Monoclinic KNaMn2F6 from first principles

The starting structure is that of KMnF3 (P21/m), with the K on one of its sites replaced by Na.

Method
VASP relaxed the atoms and the lattice in PBE+U, with PBE PAW potentials (F, Na_pv, K_sv, Mn_pv), a 520 eV cutoff, Gaussian smearing of 0.05 eV, U = 3.9 eV on Mn d and 4×3×4 k-points along the computed cell's own vectors. r2SCAN was run once at that geometry, with no U, from the same starting spins. The spins are collinear and spin–orbit coupling is left out, so no moment has an orbital part. An atom's moment is the part within a sphere round it, so the atoms' moments needn't add up to the cell's. In a test, such moments on V to Ni lay typically 0.2 to 0.4 μB from measured ordered moments. In a test, a search of spin orders like the one below ended with antiparallel spins for three in four known antiferromagnets, and with parallel ones for seven in eight ferromagnets.

Computing times, on virtual CPUs of a shared Intel Xeon server
Method | k-points | Work | Runs | Total CPU time
PBE+U (VASP) | 4×3×4 | 1 cell of 20 atoms, relaxed | 6 | 3.5 h
r2SCAN (VASP) | 4×3×4 | 1 cell of 20 atoms, fixed geometry | 1 | 95 min
A total includes any relaxation, mostly from another method's geometry, and further runs for band edges, spin states, other properties or references, whose cells and meshes can differ.

The relaxed crystal lies within 0.1 Å of the higher symmetry Cmcm. In a test of crystals so near a higher symmetry, about one in twenty had stopped over 1 meV per atom short of its minimum. The PBE+U formation energy is against the pure elements, each relaxed by the same method but with no U on Mn. It includes the fitted corrections of Wang et al. (2021) that the Materials Project uses: −0.462 eV for each F and −1.668 eV for each Mn. In a test on known compounds, such values lay typically 0.05 eV per atom from measured enthalpies, and over 0.18 in one case of ten. It doesn't show whether the crystal is stable against other compounds.

Results
Property | Method and value
Net spin moment of the 20-atom cell | PBE+U gives 0.00 μB, r2SCAN gives 0.00 μB
Formation energy | PBE+U gives −2.998 eV/atom
Volume | PBE+U gives 14.39 Å³ per atom

In PBE+U the state given has antiparallel spins that cancel, and a gap at the computed k-points. Its spins started with sizes of 5 μB on Mn. The crystal was first relaxed from a start with parallel spins, and two other patterns of signs were then tried at that geometry. The lower lay 18 meV per atom of Mn below the first state, so it was relaxed in its turn and is the one given. The first had parallel spins, with a net moment of 20.00 μB for this cell. An order that wasn't tried may lie lower. The relaxation kept the symmetry of the atoms and their starting spins. Any distortions of under 0.02 Å were then averaged out.

Structure
The crystal is monoclinic (P21/m). Its 20-atom cell in fractional coordinates:
a, b, c = 5.859, 8.391, 5.855 Å; α, β, γ = 90°, 90°, 90°
F 0.0791 0.25 0.036
F 0.9209 0.75 0.964
F 0.4689 0.25 0.4181
F 0.5311 0.75 0.5819
F 0.6954 0.0578 0.8046
F 0.3046 0.9422 0.1954
F 0.3046 0.5578 0.1954
F 0.6954 0.4422 0.8046
F 0.2011 0.0021 0.7009
F 0.7989 0.9979 0.2991
F 0.7989 0.5021 0.2991
F 0.2011 0.4979 0.7009
Na 0.483 0.25 0.0141
Na 0.517 0.75 0.9859
K 0.9837 0.25 0.5133
K 0.0163 0.75 0.4867
Mn 0 0 0
Mn 0 0.5 0
Mn 0.5 0 0.5
Mn 0.5 0.5 0.5

Spin moments in μB, in the same order of atoms:
PBE+U: 0.00 0.00 0.00 0.00 0.00 0.00 0.00 0.00 0.00 0.00 0.00 0.00 0.00 0.00 0.00 0.00 4.66 −4.66 −4.66 4.66
r2SCAN: 0.00 0.00 0.00 0.00 0.00 0.00 0.00 0.00 0.00 0.00 0.00 0.00 0.00 0.00 0.00 0.00 4.60 −4.60 −4.60 4.60